Relaxed structures: Nb3Al2

In Nb3Al2 at 10 GPa, every Nb atom was replaced by V, Zr or Mo. Each began in the structure of Nb3Al2, and the atoms and the lattice relaxed at 10 GPa within its symmetry.

Nb3Al2 (P4/mbm), at 10 GPa, relaxed in LDA (GPAW):
{"group": "P4/mbm", "cell": {"a": 6.792, "c": 3.379}, "sites": [["Al", "4g", 0.1257, 0.3743, 0], ["Nb", "2a", 0, 0, 0], ["Nb", "4h", 0.1749, 0.6749, 0.5]]}

Nb3Al2 (P4/mbm), at 10 GPa, relaxed in MS-PBEl (VASP):
{"group": "P4/mbm", "cell": {"a": 6.873, "c": 3.422}, "sites": [["Al", "4g", 0.1258, 0.3742, 0], ["Nb", "2a", 0, 0, 0], ["Nb", "4h", 0.1747, 0.6747, 0.5]]}

V3Al2 (P4/mbm), at 10 GPa, relaxed in r2SCAN (VASP):
{"group": "P4/mbm", "cell": {"a": 6.524, "c": 3.158}, "sites": [["Al", "4g", 0.1303, 0.3697, 0], ["V", "2a", 0, 0, 0], ["V", "4h", 0.1717, 0.6717, 0.5]]}

V3Al2 (P4/mbm), at 10 GPa, relaxed in PBEsol (VASP):
{"group": "P4/mbm", "cell": {"a": 6.499, "c": 3.144}, "sites": [["Al", "4g", 0.131, 0.369, 0], ["V", "2a", 0, 0, 0], ["V", "4h", 0.1712, 0.6712, 0.5]]}

V3Al2 (P4/mbm), at 10 GPa, relaxed in LDA (GPAW):
{"group": "P4/mbm", "cell": {"a": 6.447, "c": 3.122}, "sites": [["Al", "4g", 0.1312, 0.3688, 0], ["V", "2a", 0, 0, 0], ["V", "4h", 0.1712, 0.6712, 0.5]]}

Zr3Al2 (P4/mbm), at 10 GPa, relaxed in r2SCAN (VASP):
{"group": "P4/mbm", "cell": {"a": 7.507, "c": 3.367}, "sites": [["Al", "4g", 0.1202, 0.3798, 0], ["Zr", "2a", 0, 0, 0], ["Zr", "4h", 0.1774, 0.6774, 0.5]]}

Zr3Al2 (P4/mbm), at 10 GPa, relaxed in PBEsol (VASP):
{"group": "P4/mbm", "cell": {"a": 7.462, "c": 3.328}, "sites": [["Al", "4g", 0.1205, 0.3795, 0], ["Zr", "2a", 0, 0, 0], ["Zr", "4h", 0.1774, 0.6774, 0.5]]}

Zr3Al2 (P4/mbm), at 10 GPa, relaxed in LDA (GPAW):
{"group": "P4/mbm", "cell": {"a": 7.405, "c": 3.295}, "sites": [["Al", "4g", 0.1204, 0.3796, 0], ["Zr", "2a", 0, 0, 0], ["Zr", "4h", 0.1776, 0.6776, 0.5]]}

Mo3Al2 (P4/mbm), at 10 GPa, relaxed in r2SCAN (VASP):
{"group": "P4/mbm", "cell": {"a": 6.646, "c": 3.29}, "sites": [["Al", "4g", 0.1295, 0.3705, 0], ["Mo", "2a", 0, 0, 0], ["Mo", "4h", 0.1712, 0.6712, 0.5]]}

Mo3Al2 (P4/mbm), at 10 GPa, relaxed in PBEsol (VASP):
{"group": "P4/mbm", "cell": {"a": 6.63, "c": 3.264}, "sites": [["Al", "4g", 0.1297, 0.3703, 0], ["Mo", "2a", 0, 0, 0], ["Mo", "4h", 0.1709, 0.6709, 0.5]]}

Mo3Al2 (P4/mbm), at 10 GPa, relaxed in LDA (GPAW):
{"group": "P4/mbm", "cell": {"a": 6.587, "c": 3.24}, "sites": [["Al", "4g", 0.1297, 0.3703, 0], ["Mo", "2a", 0, 0, 0], ["Mo", "4h", 0.1709, 0.6709, 0.5]]}

Mo3Al2 (P4/mbm), at 10 GPa, relaxed in MS-PBEl (VASP):
{"group": "P4/mbm", "cell": {"a": 6.651, "c": 3.287}, "sites": [["Al", "4g", 0.1298, 0.3702, 0], ["Mo", "2a", 0, 0, 0], ["Mo", "4h", 0.171, 0.671, 0.5]]}
